Relaxed structures: Sc5Co4Cu

In Sc5Co4Cu, every Sc atom was replaced by Y, Zr or Lu. Each began in the structure of Sc5Co4Cu, and the atoms and the lattice relaxed within its symmetry.

Sc5Co4Cu (P4/mmm), relaxed in HSE06 (our DFT code):
{"group": "P4/mmm", "cell": {"a": 3.082, "c": 16.195}, "sites": [["Co", "2h", 0.5, 0.5, 0.0962], ["Co", "2h", 0.5, 0.5, 0.2905], ["Cu", "1d", 0.5, 0.5, 0.5], ["Sc", "1a", 0, 0, 0], ["Sc", "2g", 0, 0, 0.1935], ["Sc", "2g", 0, 0, 0.3881]]}

Y5Co4Cu (P4/mmm), spin-polarized, relaxed in PBEsol (our DFT code):
{"group": "P4/mmm", "cell": {"a": 3.301, "c": 16.795}, "sites": [["Co", "2h", 0.5, 0.5, 0.098], ["Co", "2h", 0.5, 0.5, 0.2956], ["Cu", "1d", 0.5, 0.5, 0.5], ["Y", "1a", 0, 0, 0], ["Y", "2g", 0, 0, 0.1957], ["Y", "2g", 0, 0, 0.3912]]}

Y5Co4Cu (P4/mmm), spin-polarized, relaxed in HSE06 (our DFT code):
{"group": "P4/mmm", "cell": {"a": 3.468, "c": 17.297}, "sites": [["Co", "2h", 0.5, 0.5, 0.1001], ["Co", "2h", 0.5, 0.5, 0.3016], ["Cu", "1d", 0.5, 0.5, 0.5], ["Y", "1a", 0, 0, 0], ["Y", "2g", 0, 0, 0.1991], ["Y", "2g", 0, 0, 0.3957]]}

Zr5Co4Cu (P4/mmm), relaxed in PBEsol (our DFT code):
{"group": "P4/mmm", "cell": {"a": 3.166, "c": 15.645}, "sites": [["Co", "2h", 0.5, 0.5, 0.098], ["Co", "2h", 0.5, 0.5, 0.2948], ["Cu", "1d", 0.5, 0.5, 0.5], ["Zr", "1a", 0, 0, 0], ["Zr", "2g", 0, 0, 0.1968], ["Zr", "2g", 0, 0, 0.3937]]}

Zr5Co4Cu (P4/mmm), relaxed in SG4 (VASP):
{"group": "P4/mmm", "cell": {"a": 3.169, "c": 15.665}, "sites": [["Co", "2h", 0.5, 0.5, 0.098], ["Co", "2h", 0.5, 0.5, 0.2947], ["Cu", "1d", 0.5, 0.5, 0.5], ["Zr", "1a", 0, 0, 0], ["Zr", "2g", 0, 0, 0.1968], ["Zr", "2g", 0, 0, 0.3936]]}

Zr5Co4Cu (P4/mmm), relaxed in HSE06 (our DFT code):
{"group": "P4/mmm", "cell": {"a": 3.192, "c": 15.734}, "sites": [["Co", "2h", 0.5, 0.5, 0.0959], ["Co", "2h", 0.5, 0.5, 0.2887], ["Cu", "1d", 0.5, 0.5, 0.5], ["Zr", "1a", 0, 0, 0], ["Zr", "2g", 0, 0, 0.1963], ["Zr", "2g", 0, 0, 0.3938]]}

Lu5Co4Cu (P4/mmm), spin-polarized, relaxed in PBEsol (our DFT code):
{"group": "P4/mmm", "cell": {"a": 3.205, "c": 16.414}, "sites": [["Co", "2h", 0.5, 0.5, 0.0978], ["Co", "2h", 0.5, 0.5, 0.2949], ["Cu", "1d", 0.5, 0.5, 0.5], ["Lu", "1a", 0, 0, 0], ["Lu", "2g", 0, 0, 0.1956], ["Lu", "2g", 0, 0, 0.3909]]}

Lu5Co4Cu (P4/mmm), spin-polarized, relaxed in HSE06 (our DFT code) (doubtful):
{"group": "P4/mmm", "cell": {"a": 3.389, "c": 16.879}, "sites": [["Co", "2h", 0.5, 0.5, 0.0998], ["Co", "2h", 0.5, 0.5, 0.3013], ["Cu", "1d", 0.5, 0.5, 0.5], ["Lu", "1a", 0, 0, 0], ["Lu", "2g", 0, 0, 0.2001], ["Lu", "2g", 0, 0, 0.3957]]}

Y5Co4Cu (P4/mmm), held on the lattice of Sc5Co4Cu, relaxed in r2SCAN (our DFT code):
{"group": "P4/mmm", "cell": {"a": 3.086, "c": 16.073}, "sites": [["Co", "2h", 0.5, 0.5, 0.0985], ["Co", "2h", 0.5, 0.5, 0.2955], ["Cu", "1d", 0.5, 0.5, 0.5], ["Y", "1a", 0, 0, 0], ["Y", "2g", 0, 0, 0.1966], ["Y", "2g", 0, 0, 0.3934]]}

Y5Co4Cu (P4/mmm), held on the lattice of Sc5Co4Cu, relaxed in PBEsol (our DFT code):
{"group": "P4/mmm", "cell": {"a": 3.064, "c": 15.88}, "sites": [["Co", "2h", 0.5, 0.5, 0.0987], ["Co", "2h", 0.5, 0.5, 0.2959], ["Cu", "1d", 0.5, 0.5, 0.5], ["Y", "1a", 0, 0, 0], ["Y", "2g", 0, 0, 0.1967], ["Y", "2g", 0, 0, 0.3932]]}

Y5Co4Cu (P4/mmm), held on the lattice of Sc5Co4Cu, relaxed in HSE06 (our DFT code):
{"group": "P4/mmm", "cell": {"a": 3.083, "c": 16.187}, "sites": [["Co", "2h", 0.5, 0.5, 0.0982], ["Co", "2h", 0.5, 0.5, 0.2944], ["Cu", "1d", 0.5, 0.5, 0.5], ["Y", "1a", 0, 0, 0], ["Y", "2g", 0, 0, 0.1964], ["Y", "2g", 0, 0, 0.3933]]}
